Relaxed structures: Mg3Ir2PtIn3

In Mg3Ir2PtIn3, every Pt atom was replaced by Ru, Rh or Pd. Each began in the structure of Mg3Ir2PtIn3, and the atoms and the lattice relaxed within its symmetry.

Mg3Ir2PtIn3 (P-62m), relaxed in LDA (VASP):
{"group": "P-62m", "cell": {"a": 7.535, "c": 3.116}, "sites": [["In", "3g", 0, 0.3812, 0.5], ["Ir", "2c", "1/3", "2/3", 0], ["Mg", "3f", 0, 0.7194, 0], ["Pt", "1b", 0, 0, 0.5]]}

Mg3Ir2PtIn3 (P-62m), relaxed in r2SCAN+SOC (our DFT code):
{"group": "P-62m", "cell": {"a": 7.598, "c": 3.181}, "sites": [["In", "3g", 0, 0.3827, 0.5], ["Ir", "2c", "1/3", "2/3", 0], ["Mg", "3f", 0, 0.7217, 0], ["Pt", "1b", 0, 0, 0.5]]}

Mg3Ir2PtIn3 (P-62m), relaxed in MS-PBEl (VASP):
{"group": "P-62m", "cell": {"a": 7.65, "c": 3.13}, "sites": [["In", "3g", 0, 0.3814, 0.5], ["Ir", "2c", "1/3", "2/3", 0], ["Mg", "3f", 0, 0.7191, 0], ["Pt", "1b", 0, 0, 0.5]]}

Mg3Ir2PtIn3 (P-62m), relaxed in HSE06 (our DFT code):
{"group": "P-62m", "cell": {"a": 7.616, "c": 3.158}, "sites": [["In", "3g", 0, 0.3833, 0.5], ["Ir", "2c", "1/3", "2/3", 0], ["Mg", "3f", 0, 0.7206, 0], ["Pt", "1b", 0, 0, 0.5]]}

Mg3Ir2RuIn3 (P-62m), unstable to distortion according to a learned potential, relaxed in PBEsol (our DFT code):
{"group": "P-62m", "cell": {"a": 7.602, "c": 3.103}, "sites": [["In", "3g", 0, 0.375, 0.5], ["Ir", "2c", "1/3", "2/3", 0], ["Mg", "3f", 0, 0.7175, 0], ["Ru", "1b", 0, 0, 0.5]]}

Mg3Ir2RuIn3 (P-62m), unstable to distortion according to a learned potential, relaxed in LDA (VASP):
{"group": "P-62m", "cell": {"a": 7.535, "c": 3.084}, "sites": [["In", "3g", 0, 0.3747, 0.5], ["Ir", "2c", "1/3", "2/3", 0], ["Mg", "3f", 0, 0.7178, 0], ["Ru", "1b", 0, 0, 0.5]]}

Mg3Ir2RuIn3 (P-62m), unstable to distortion according to a learned potential, relaxed in r2SCAN+SOC (our DFT code):
{"group": "P-62m", "cell": {"a": 7.597, "c": 3.153}, "sites": [["In", "3g", 0, 0.3758, 0.5], ["Ir", "2c", "1/3", "2/3", 0], ["Mg", "3f", 0, 0.7202, 0], ["Ru", "1b", 0, 0, 0.5]]}

Mg3Ir2RuIn3 (P-62m), unstable to distortion according to a learned potential, relaxed in MS-PBEl (VASP):
{"group": "P-62m", "cell": {"a": 7.638, "c": 3.117}, "sites": [["In", "3g", 0, 0.3752, 0.5], ["Ir", "2c", "1/3", "2/3", 0], ["Mg", "3f", 0, 0.7174, 0], ["Ru", "1b", 0, 0, 0.5]]}

Mg3Ir2RuIn3 (P-62m), unstable to distortion according to a learned potential, relaxed in HSE06 (our DFT code):
{"group": "P-62m", "cell": {"a": 7.551, "c": 3.181}, "sites": [["In", "3g", 0, 0.3774, 0.5], ["Ir", "2c", "1/3", "2/3", 0], ["Mg", "3f", 0, 0.724, 0], ["Ru", "1b", 0, 0, 0.5]]}

Mg3Ir2RhIn3 (P-62m), relaxed in PBEsol (our DFT code):
{"group": "P-62m", "cell": {"a": 7.586, "c": 3.11}, "sites": [["In", "3g", 0, 0.3782, 0.5], ["Ir", "2c", "1/3", "2/3", 0], ["Mg", "3f", 0, 0.7212, 0], ["Rh", "1b", 0, 0, 0.5]]}

Mg3Ir2RhIn3 (P-62m), relaxed in LDA (VASP):
{"group": "P-62m", "cell": {"a": 7.519, "c": 3.09}, "sites": [["In", "3g", 0, 0.3775, 0.5], ["Ir", "2c", "1/3", "2/3", 0], ["Mg", "3f", 0, 0.7212, 0], ["Rh", "1b", 0, 0, 0.5]]}

Mg3Ir2RhIn3 (P-62m), relaxed in r2SCAN+SOC (our DFT code):
{"group": "P-62m", "cell": {"a": 7.595, "c": 3.145}, "sites": [["In", "3g", 0, 0.3791, 0.5], ["Ir", "2c", "1/3", "2/3", 0], ["Mg", "3f", 0, 0.7229, 0], ["Rh", "1b", 0, 0, 0.5]]}

Mg3Ir2RhIn3 (P-62m), relaxed in MS-PBEl (VASP):
{"group": "P-62m", "cell": {"a": 7.634, "c": 3.112}, "sites": [["In", "3g", 0, 0.3788, 0.5], ["Ir", "2c", "1/3", "2/3", 0], ["Mg", "3f", 0, 0.7208, 0], ["Rh", "1b", 0, 0, 0.5]]}

Mg3Ir2RhIn3 (P-62m), relaxed in HSE06 (our DFT code):
{"group": "P-62m", "cell": {"a": 7.594, "c": 3.135}, "sites": [["In", "3g", 0, 0.3809, 0.5], ["Ir", "2c", "1/3", "2/3", 0], ["Mg", "3f", 0, 0.7235, 0], ["Rh", "1b", 0, 0, 0.5]]}

Mg3Ir2PdIn3 (P-62m), relaxed in PBEsol (our DFT code):
{"group": "P-62m", "cell": {"a": 7.603, "c": 3.134}, "sites": [["In", "3g", 0, 0.381, 0.5], ["Ir", "2c", "1/3", "2/3", 0], ["Mg", "3f", 0, 0.719, 0], ["Pd", "1b", 0, 0, 0.5]]}

Mg3Ir2PdIn3 (P-62m), relaxed in LDA (VASP):
{"group": "P-62m", "cell": {"a": 7.534, "c": 3.113}, "sites": [["In", "3g", 0, 0.3804, 0.5], ["Ir", "2c", "1/3", "2/3", 0], ["Mg", "3f", 0, 0.7192, 0], ["Pd", "1b", 0, 0, 0.5]]}

Mg3Ir2PdIn3 (P-62m), relaxed in r2SCAN+SOC (our DFT code):
{"group": "P-62m", "cell": {"a": 7.616, "c": 3.168}, "sites": [["In", "3g", 0, 0.3818, 0.5], ["Ir", "2c", "1/3", "2/3", 0], ["Mg", "3f", 0, 0.7201, 0], ["Pd", "1b", 0, 0, 0.5]]}

Mg3Ir2PdIn3 (P-62m), relaxed in MS-PBEl (VASP):
{"group": "P-62m", "cell": {"a": 7.655, "c": 3.133}, "sites": [["In", "3g", 0, 0.3813, 0.5], ["Ir", "2c", "1/3", "2/3", 0], ["Mg", "3f", 0, 0.7187, 0], ["Pd", "1b", 0, 0, 0.5]]}

Mg3Ir2PdIn3 (P-62m), relaxed in HSE06 (our DFT code):
{"group": "P-62m", "cell": {"a": 7.624, "c": 3.157}, "sites": [["In", "3g", 0, 0.3834, 0.5], ["Ir", "2c", "1/3", "2/3", 0], ["Mg", "3f", 0, 0.72, 0], ["Pd", "1b", 0, 0, 0.5]]}
